Cubic CoPtNi6 from first principles

This crystal was modelled from FePtNi6 (Fm-3m; itself made from Ni3Fe by substitution) by replacing Fe by Co.

Method
VASP relaxed the cell in PBEsol, with PBE PAW potentials (Co, Ni, Pt), a 500 eV cutoff, Gaussian smearing of 0.1 eV. That geometry also served for r2SCAN (VASP). A copy was also relaxed with the machine-learned potential PET-OMat-S.

Computing times, on virtual CPUs of a shared Intel Xeon server
Method | k-points | One run
PBEsol (VASP) | 9×9×9 | 3.2 min on 1 CPU
r2SCAN (VASP) | 9×9×9 | 26 min on 4 CPUs
PET-OMat-S | n/a | under 1 s on 1 CPU
One run is the wall time to compute the 8-atom cell from scratch, at fixed geometry with those k-points, plus any analysis of its bands, orbitals and charges, which differs between methods.

The density of states is a broadened average over interpolated bands, and can be 20% or more from the value at the Fermi level itself. Bulk CoPtNi6 was computed with parallel spins. At its relaxed geometry under PBEsol, one antiparallel start ends about 45 meV per magnetic atom higher, and no other order was tried.

Structure
The crystal is cubic, Fm-3m (No. 225), with a = 7.080 Å. Its sites are Co 4b (0, 0, 1/2); Ni 24d (0, 1/4, 1/4); Pt 4a (0, 0, 0).

Stability
At 0 K, PET-OMat-S finds no imaginary vibration in a supercell of 64 atoms.

Properties
Property | PBEsol | PET-OMat-S | r2SCAN
Formation energy (eV/atom) | −0.013 | −0.017 | n/a
Spin moment per atom (μB) | 0.74 | n/a | 0.77
Volume per atom (Å³) | 11.09 | 11.51 | n/a
Bulk modulus (GPa) | n/a | 199 | n/a
Density of states at E_F (states/eV per atom) | 1.54 | n/a | 0.80

It has no band gap in PBEsol, and the states at the Fermi level are mainly Ni d.